Computed properties of TaNbSb2 (Imm2)

TaNbSb2 was built from TaNbP2 (Imm2; itself made from NbP by substitution) by replacing P by Sb.

Method
We optimised the atoms and lattice with plane-wave LDA in VASP, keeping the symmetry. For comparison we relaxed it with the machine-learned potential PET-OMat-S.

Computing times, on virtual CPUs of a shared server
Method | k-points | One run
LDA (VASP) | 13×13×13 | 3.2 min on 4 CPUs
PET-OMat-S | n/a | under 1 s on 1 CPU
One run is the wall time to compute the 4-atom cell from scratch, at fixed geometry with those k-points, plus any analysis of its bands, orbitals and charges, which differs between methods.

The density of states is a broadened average over interpolated bands, and can be 20% or more from the value at the Fermi level itself.

Structure
data_TaNbSb2
_symmetry_space_group_name_H-M 'Imm2'
_symmetry_Int_Tables_number 44
_cell_length_a 3.664
_cell_length_b 3.69
_cell_length_c 12.06
_cell_angle_alpha 90
_cell_angle_beta 90
_cell_angle_gamma 90
loop_
_atom_site_label
_atom_site_fract_x
_atom_site_fract_y
_atom_site_fract_z
Sb1 0 0 0.0812
Sb2 0 0.5 0.3309
Nb1 0.5 0 0.2519
Ta1 0 0 0.5013

Stability
At 0 K, PET-OMat-S finds no imaginary vibration in a supercell of 32 atoms.

Properties
Formation energy (eV/atom): LDA gives −0.120, PET-OMat-S gives −0.030
Volume per atom (Å³): LDA gives 20.38, PET-OMat-S gives 21.55
Bulk modulus (GPa): PET-OMat-S gives 131
Density of states at E_F (states/eV per atom): LDA gives 0.12

It has no band gap in LDA, and the states at the Fermi level are mainly Nb d and Ta d.